Relaxed structures: UCuP2

The amount of As in UCuP2 was varied, by putting it in place of one P atom (4-fold site) in cells of 40, 16 and 8 atoms. In each cell the atoms and the lattice relaxed.

UCuP2 (I4/mmm), spin-polarized, relaxed in optB88-vdW (VASP):
{"group": "I4/mmm", "cell": {"a": 3.782, "c": 18.776}, "sites": [["Cu", "4d", 0, 0.5, 0.25], ["P", "4c", 0, 0.5, 0], ["P", "4e", 0, 0, 0.3315], ["U", "4e", 0, 0, 0.1094]]}

As substituting for P (4-fold site) in UCuP2 (I4/mmm), 5% As, spin-polarized, relaxed in PBEsol (our DFT code):
{"group": "I4", "cell": {"a": 8.342, "c": 18.241}, "sites": [["As", "2a", 0, 0, 0.5338], ["Cu", "4b", 0, 0.5, 0.45], ["Cu", "8c", 0.099, 0.2001, 0.9501], ["Cu", "8c", 0.1025, 0.2045, 0.4482], ["P", "2a", 0, 0, 0.8681], ["P", "4b", 0, 0.5, 0.2008], ["P", "8c", 0.0991, 0.1987, 0.2007], ["P", "8c", 0.0997, 0.1996, 0.6996], ["P", "8c", 0.1001, 0.6988, 0.3675], ["P", "8c", 0.1009, 0.7003, 0.0322], ["U", "2a", 0, 0, 0.0906], ["U", "2a", 0, 0, 0.3103], ["U", "8c", 0.1002, 0.7007, 0.8092], ["U", "8c", 0.1016, 0.6953, 0.5914]]}

As substituting for P (4-fold site) in UCuP2 (I4/mmm), 12.5% As, spin-polarized, relaxed in PBEsol (our DFT code):
16
Lattice="-3.752 3.752 0 -3.7522 -3.7522 0 -1.8761 -1.8761 9.1015" pbc="T T T"
U -3.752 -3.752 1.958
U -3.752 0 1.964
As -5.628 -1.876 3.038
P -1.876 -1.876 3.033
Cu -3.71 -1.876 4.583
Cu -5.628 0.042 4.583
Cu -1.876 -0.043 4.583
Cu -3.795 1.876 4.583
P -3.752 -3.752 6.06
P -3.752 0 6.06
U -5.628 -1.876 7.1
U -1.876 -1.876 7.119
P -5.625 -3.747 9.088
P -7.499 -1.873 9.088
P -3.758 -1.88 9.088
P -5.632 -0.006 9.088

As substituting for P (4-fold site) in UCuP2 (I4/mmm), 12.5% As, spin-polarized, relaxed in HSEsol (our DFT code) (doubtful):
16
Lattice="-3.8094 3.8094 0 -3.8128 -3.8128 0 -1.9064 -1.9064 9.2527" pbc="T T T"
U -3.813 -3.813 2.031
U -3.811 -0.002 2.033
As -5.718 -1.908 3.119
P -1.906 -1.906 3.144
Cu -3.771 -1.904 4.655
Cu -5.713 0.038 4.655
Cu -1.909 -0.042 4.655
Cu -3.851 1.9 4.655
P -3.813 -3.813 6.096
P -3.811 -0.002 6.127
U -5.718 -1.908 7.185
U -1.906 -1.906 7.201
P -5.5 -3.812 9.242
P -3.814 -2.126 9.242
P -7.621 -1.69 9.242
P -5.935 -0.004 9.242

As substituting for P (4-fold site) in UCuP2 (I4/mmm), 12.5% As, spin-polarized, relaxed in HSE06 (our DFT code) (doubtful):
16
Lattice="-3.8437 3.8437 0 -3.8467 -3.8467 0 -1.9233 -1.9233 9.3566" pbc="T T T"
U -3.847 -3.847 2.04
U -3.845 -0.001 2.043
As -5.769 -1.925 3.144
P -1.923 -1.923 3.172
Cu -3.805 -1.921 4.708
Cu -5.764 0.038 4.708
Cu -1.926 -0.041 4.708
Cu -3.885 1.918 4.708
P -3.847 -3.847 6.172
P -3.845 -0.001 6.204
U -5.769 -1.925 7.278
U -1.923 -1.923 7.295
P -5.534 -3.845 9.346
P -3.848 -2.159 9.346
P -7.689 -1.69 9.346
P -6.003 -0.005 9.346

As substituting for P (4-fold site) in UCuP2 (I4/mmm), 25% As, spin-polarized, relaxed in PBEsol (our DFT code):
8
Lattice="0 -3.7799 0 -3.7799 0 0 1.8899 -1.8899 -9.103" pbc="T T T"
U -1.89 -1.89 -7.177
As 0 -3.78 -6.089
Cu -1.89 -3.78 -4.484
Cu 0 -1.89 -4.484
P -1.89 -1.89 -3.027
U 0 -3.78 -1.991
P -1.89 -3.78 -0.029
P 0 -1.89 -0.029

As substituting for P (4-fold site) in UCuP2 (I4/mmm), 25% As, spin-polarized, relaxed in optB88-vdW (VASP):
8
Lattice="0 -3.8431 0 -3.8431 0 0 1.9215 -1.9215 -9.3849" pbc="T T T"
U -1.922 -1.922 -7.408
As 0 -3.843 -6.266
Cu -1.922 -3.843 -4.619
Cu 0 -1.922 -4.619
P -1.922 -1.922 -3.134
U 0 -3.843 -2.048
P -1.922 -3.843 -0.03
P 0 -1.922 -0.03

As substituting for P (4-fold site) in UCuP2 (I4/mmm), 25% As, spin-polarized, relaxed in HSEsol (our DFT code) (doubtful):
8
Lattice="0 -3.8186 0 -3.8186 0 0 1.9093 -1.9093 -9.3322" pbc="T T T"
U -1.909 -1.909 -7.328
As 0 -3.819 -6.187
Cu -1.909 -3.819 -4.603
Cu 0 -1.909 -4.603
P -1.909 -1.909 -3.164
U 0 -3.819 -2.065
P -1.909 -3.819 -0.023
P 0 -1.909 -0.023

As substituting for P (4-fold site) in UCuP2 (I4/mmm), 25% As, spin-polarized, relaxed in HSE06 (our DFT code) (doubtful):
8
Lattice="0 -3.8533 0 -3.8533 0 0 1.9267 -1.9267 -9.4416" pbc="T T T"
U -1.927 -1.927 -7.429
As 0 -3.853 -6.269
Cu -1.927 -3.853 -4.655
Cu 0 -1.927 -4.655
P -1.927 -1.927 -3.192
U 0 -3.853 -2.076
P -1.927 -3.853 -0.025
P 0 -1.927 -0.025
